Relaxed structures: TaMoSe3Te

Biaxial strain was applied to a sheet of TaMoSe3Te in its plane. Positive strain is tensile. Only the atoms relaxed in the strained cells.

A sheet of TaMoSe3Te, relaxed in LDA (Quantum ESPRESSO):
6
Lattice="5.8613 0 0 0 3.3788 0 0 0 16.5869" pbc="T T F"
Te 4.032 0 6.535
Se 1.076 1.689 6.757
Ta 2.013 0 8.424
Mo 5.031 1.689 8.398
Se 4.038 0 9.987
Se 1.063 1.689 10.076

A sheet of TaMoSe3Te, -2% biaxial strain in its plane, relaxed in r2SCAN (VASP):
6
Lattice="5.8878 0 0 0 3.3952 0 0 0 16.5869" pbc="T T F"
Te 4.048 0 6.479
Se 1.081 1.698 6.773
Ta 2.091 0 8.43
Mo 4.992 1.698 8.386
Se 4.06 0 10.045
Se 1.057 1.698 10.064

A sheet of TaMoSe3Te, -2% biaxial strain in its plane, relaxed in PBEsol (VASP):
6
Lattice="5.789 0 0 0 3.3359 0 0 0 16.5869" pbc="T T F"
Te 3.978 0 6.46
Se 1.058 1.668 6.753
Ta 2.069 0 8.425
Mo 4.902 1.668 8.39
Se 3.997 0 10.072
Se 1.036 1.668 10.077

A sheet of TaMoSe3Te, -1% biaxial strain in its plane, relaxed in r2SCAN (VASP):
6
Lattice="5.9479 0 0 0 3.4299 0 0 0 16.5869" pbc="T T F"
Te 4.093 0 6.544
Se 1.098 1.715 6.742
Ta 2.019 0 8.424
Mo 5.123 1.715 8.395
Se 4.087 0 9.98
Se 1.086 1.715 10.092

A sheet of TaMoSe3Te, -1% biaxial strain in its plane, relaxed in PBEsol (VASP):
6
Lattice="5.8481 0 0 0 3.37 0 0 0 16.5869" pbc="T T F"
Te 4.022 0 6.482
Se 1.071 1.685 6.763
Ta 2.074 0 8.427
Mo 4.962 1.685 8.389
Se 4.037 0 10.048
Se 1.047 1.685 10.067

A sheet of TaMoSe3Te, +1% biaxial strain in its plane, relaxed in r2SCAN (VASP):
6
Lattice="6.068 0 0 0 3.4992 0 0 0 16.5869" pbc="T T F"
Te 4.178 0 6.571
Se 1.12 1.75 6.764
Ta 2.058 0 8.425
Mo 5.23 1.75 8.397
Se 4.167 0 9.95
Se 1.109 1.75 10.071

A sheet of TaMoSe3Te, +1% biaxial strain in its plane, relaxed in PBEsol (VASP):
6
Lattice="5.9662 0 0 0 3.4381 0 0 0 16.5869" pbc="T T F"
Te 4.108 0 6.553
Se 1.096 1.719 6.755
Ta 2.041 0 8.423
Mo 5.128 1.719 8.397
Se 4.106 0 9.974
Se 1.083 1.719 10.074

A sheet of TaMoSe3Te, +2% biaxial strain in its plane, relaxed in r2SCAN (VASP):
6
Lattice="6.1281 0 0 0 3.5338 0 0 0 16.5869" pbc="T T F"
Te 4.221 0 6.583
Se 1.13 1.767 6.775
Ta 2.078 0 8.425
Mo 5.282 1.767 8.397
Se 4.207 0 9.936
Se 1.12 1.767 10.06

A sheet of TaMoSe3Te, +2% biaxial strain in its plane, relaxed in PBEsol (VASP):
6
Lattice="6.0253 0 0 0 3.4721 0 0 0 16.5869" pbc="T T F"
Te 4.15 0 6.57
Se 1.106 1.736 6.763
Ta 2.053 0 8.423
Mo 5.186 1.736 8.399
Se 4.144 0 9.955
Se 1.095 1.736 10.067

A sheet of TaMoSe3Te, +2% biaxial strain in its plane, relaxed in LDA (Quantum ESPRESSO):
6
Lattice="5.9721 0 0 0 3.4442 0 0 0 16.5869" pbc="T T F"
Te 4.11 0 6.571
Se 1.096 1.722 6.773
Ta 2.034 0 8.424
Mo 5.143 1.722 8.402
Se 4.109 0 9.947
Se 1.087 1.722 10.059
